Tetragonal LaIrAsO from first principles

This crystal was built from LaRuAsO (P4/nmm) by replacing Ru by Ir.

Structure relaxed by r2SCAN in our DFT code. Relaxed separately: PBEsol (our DFT code).

Computing times, on virtual CPUs of a shared AMD EPYC server
Method | k-points | One run
r2SCAN (our DFT code) | 9×9×4 | 45 s on 1 CPU
PBEsol (our DFT code) | 9×9×4 | 25 s on 1 CPU
mBEEF (VASP) | 9×9×4 | not given
r2SCAN+rVV10 (our DFT code) | 9×9×4 | 25 s on 1 CPU
HSE06 (our DFT code) | 7×7×3 | 82 s on 4 CPUs
HISS+SOC (our DFT code) | 7×7×3 | 2.6 min on 12 CPUs
One run is the wall time to compute the 8-atom cell from scratch, at fixed geometry with those k-points, plus any analysis of its bands, orbitals and charges, which differs between methods.

The resistivity is only the part that phonons cause in a perfect, ordered crystal, by the Boltzmann equation with harmonic phonons and no thermal expansion. In tests, half of 74 compounds measured 1.1 to 2 times r2SCAN's value, or 1.2 to 2.1 times PBEsol's, in part from their defects. A quarter measured more, carbides often several times as much, and a few about a third less than was computed. Oxides are less sure: in IrO₂, both functionals give only about a quarter of a clean crystal's value. Spin-orbit coupling is left out, and can matter with Ir: in tests with Ta, W, Re, Ir and Pt, leaving it out put the resistivity 4 to 36% low. The mean over directions is the inverse of the mean conductivity, and is near a polycrystal's value.

Method | Formation energy (eV/atom) | Volume per atom (Å³) | Resistivity from phonons at 300 K (mean over directions), in μΩ cm | Bulk modulus (GPa)
r2SCAN | −2.054 | 18.15 | 61.2 | n/a
PBEsol | −1.891 | 17.59 | 59.0 | 114

It has no band gap in r2SCAN. It has none in HSE06 or HISS+SOC either.

The measured lattice constant a is 4.087 Å (quoted by Bannikov et al., 2019), while r2SCAN gives 4.090 Å. The measured lattice constant c is 8.557 Å (quoted by Bannikov et al., 2019), while r2SCAN gives 8.680 Å.

At 0 K, r2SCAN finds no imaginary vibration in a supercell of 144 atoms.

The crystal is tetragonal (P4/nmm). Its primitive cell in JSON:
{"lattice_angstrom": [[4.0902, 0.0, 0.0], [0.0, 4.0902, 0.0], [0.0, 0.0, 8.6795]], "species": ["O", "O", "As", "As", "Ir", "Ir", "La", "La"], "fractional": [[0.0, 0.0, 0.5], [0.5, 0.5, 0.5], [0.5, 0.0, 0.8414], [0.0, 0.5, 0.1586], [0.0, 0.0, 0.0], [0.5, 0.5, 0.0], [0.5, 0.0, 0.3598], [0.0, 0.5, 0.6402]]}